ZrSn3S7Se (P3m1)

ZrSn3S7Se was modelled from TiSn3S7Se (P3m1; itself made from SnS2 by substitution) by replacing Ti by Zr.

How was it computed?
VASP relaxed the cell in PBE+D3(BJ), with PBE PAW potentials (S, Se, Zr_sv, Sn_d), a 500 eV cutoff, Gaussian smearing of 0.1 eV. That geometry also served for r2SCAN+rVV10 (VASP) and LDA (GPAW).

Computing times, on virtual CPUs of a shared server
Method | k-points | One run
PBE+D3(BJ) (VASP) | 10×10×1 | not given
LDA (GPAW) | 10×10×1 | 3.5 min on 2 CPUs
r2SCAN+rVV10 (VASP) | 10×10×1 | not given
One run is the wall time to compute the 12-atom cell from scratch, at fixed geometry with those k-points, plus any analysis of its bands, orbitals and charges, which differs between methods.

The formation energy's elemental references include the S8 molecule.

What does the calculation predict?
Property | Method and value
Band gap (eV) | PBE+D3(BJ) gives 0.37, r2SCAN+rVV10 gives 0.65, LDA gives 0.27
Formation energy (eV/atom) | PBE+D3(BJ) gives −0.770
Volume per atom (Å³) | PBE+D3(BJ) gives 22.79
Harmonic-mean electron mass (m_e) | PBE+D3(BJ) gives 0.477
Harmonic-mean hole mass (m_e) | PBE+D3(BJ) gives 0.31

In PBE+D3(BJ) the gap is indirect; the valence edge is mainly Se p and S p; the conduction edge is mainly Zr d, Sn s and S p.

Where are the atoms?
The crystal is trigonal (P3m1). Its primitive cell in POSCAR format:
ZrSn3S7Se
1.0
3.1805 0 -1.8363
-3.1805 0 -1.8363
0 23.4079 0
S Zr Se Sn
7 1 1 3
Direct
0.3333 0.6667 0.8762
0.6667 0.3333 0.0024
0.6667 0.3333 0.752
0 0 0.1241
0.3333 0.6667 0.3723
0.6667 0.3333 0.4985
0.6667 0.3333 0.2503
0.3333 0.6667 0.6916
0 0 0.621
0 0 0.9392
0.3333 0.6667 0.1871
0 0 0.4353

Zr has 3 S at 2.55 and 3 Se at 2.69 Å; Sn has 6 S at 2.58 Å.